Relaxed structures: ZrPtS3Te

One point defect at a time was put into ZrPtS3Te: Zr vacancy; Te vacancy; S-on-Te antisite. The perfect cell has 24 atoms. Its lattice was held, and the atoms relaxed.

A neutral Zr vacancy in ZrPtS3Te (P3m1), 24-atom cell, relaxed in r2SCAN+rVV10:
{"group": "P3m1", "cell": {"a": 7.442, "c": 11.499}, "sites": [["Pt", "1a", 0, 0, 0.5146], ["Pt", "3d", 0.0011, 0.5005, 0.519], ["S", "1b", "1/3", "2/3", 0.0992], ["S", "1c", "2/3", "1/3", 0.4161], ["S", "1c", "2/3", "1/3", 0.8482], ["S", "3d", 0.169, 0.338, 0.4143], ["S", "3d", 0.1819, 0.3638, 0.8343], ["S", "3d", 0.3279, 0.1639, 0.086], ["Te", "1b", "1/3", "2/3", 0.6662], ["Te", "3d", 0.3312, 0.1656, 0.6433], ["Zr", "3d", 0.504, 0.0079, 0.9848]]}

A neutral Zr vacancy in ZrPtS3Te (P3m1), 24-atom cell, relaxed in rVV10:
{"group": "P3m1", "cell": {"a": 7.545, "c": 11.414}, "sites": [["Pt", "1a", 0, 0, 0.5043], ["Pt", "3d", 0.0011, 0.5006, 0.5076], ["S", "1b", "1/3", "2/3", 0.1104], ["S", "1c", "2/3", "1/3", 0.4014], ["S", "1c", "2/3", "1/3", 0.8556], ["S", "3d", 0.1689, 0.3377, 0.4], ["S", "3d", 0.1793, 0.3586, 0.844], ["S", "3d", 0.3315, 0.1658, 0.0994], ["Te", "1b", "1/3", "2/3", 0.6664], ["Te", "3d", 0.3314, 0.1657, 0.6393], ["Zr", "3d", 0.5038, 0.0076, 0.9936]]}

A neutral Te vacancy in ZrPtS3Te (P3m1), 24-atom cell, relaxed in r2SCAN+rVV10:
{"group": "P3m1", "cell": {"a": 7.442, "c": 11.499}, "sites": [["Pt", "1c", "2/3", "1/3", 0.4791], ["Pt", "3d", 0.1649, 0.3298, 0.4786], ["S", "1a", 0, 0, 0.1324], ["S", "1b", "1/3", "2/3", 0.3894], ["S", "1b", "1/3", "2/3", 0.8844], ["S", "3d", 0.0013, 0.5007, 0.1336], ["S", "3d", 0.3269, 0.1634, 0.3783], ["S", "3d", 0.3346, 0.1673, 0.8853], ["Te", "3d", 0.5012, 0.0023, 0.6103], ["Zr", "1c", "2/3", "1/3", 0.0122], ["Zr", "3d", 0.1663, 0.3326, 0.0095]]}

A neutral Te vacancy in ZrPtS3Te (P3m1), 24-atom cell, relaxed in rVV10:
{"group": "P3m1", "cell": {"a": 7.545, "c": 11.414}, "sites": [["Pt", "1a", 0, 0, 0.4798], ["Pt", "3d", 0.0045, 0.5023, 0.4786], ["S", "1b", "1/3", "2/3", 0.1336], ["S", "1c", "2/3", "1/3", 0.3859], ["S", "1c", "2/3", "1/3", 0.8821], ["S", "3d", 0.1658, 0.3315, 0.8831], ["S", "3d", 0.1697, 0.3395, 0.3757], ["S", "3d", 0.3352, 0.1676, 0.1349], ["Te", "3d", 0.3318, 0.1659, 0.6155], ["Zr", "1a", 0, 0, 0.013], ["Zr", "3d", 0.0011, 0.5005, 0.0088]]}

A neutral S-on-Te antisite in ZrPtS3Te (P3m1), 24-atom cell, relaxed in r2SCAN+rVV10:
{"group": "P3m1", "cell": {"a": 7.442, "c": 11.499}, "sites": [["Pt", "1c", "2/3", "1/3", 0.4854], ["Pt", "3d", 0.1631, 0.3262, 0.4868], ["S", "1a", 0, 0, 0.1318], ["S", "1a", 0, 0, 0.5836], ["S", "1b", "1/3", "2/3", 0.3923], ["S", "1b", "1/3", "2/3", 0.884], ["S", "3d", 0.0001, 0.5001, 0.1317], ["S", "3d", 0.3332, 0.1666, 0.8838], ["S", "3d", 0.3349, 0.1675, 0.3786], ["Te", "3d", 0.5008, 0.0015, 0.6145], ["Zr", "1c", "2/3", "1/3", 0.0093], ["Zr", "3d", 0.1665, 0.333, 0.0092]]}

A neutral S-on-Te antisite in ZrPtS3Te (P3m1), 24-atom cell, relaxed in rVV10:
{"group": "P3m1", "cell": {"a": 7.545, "c": 11.414}, "sites": [["Pt", "1c", "2/3", "1/3", 0.485], ["Pt", "3d", 0.1631, 0.3262, 0.4864], ["S", "1a", 0, 0, 0.1334], ["S", "1a", 0, 0, 0.5862], ["S", "1b", "1/3", "2/3", 0.389], ["S", "1b", "1/3", "2/3", 0.8823], ["S", "3d", 0.0002, 0.5001, 0.1333], ["S", "3d", 0.3333, 0.1667, 0.8821], ["S", "3d", 0.3351, 0.1675, 0.3749], ["Te", "3d", 0.5007, 0.0015, 0.6188], ["Zr", "1c", "2/3", "1/3", 0.0097], ["Zr", "3d", 0.1664, 0.3329, 0.0092]]}
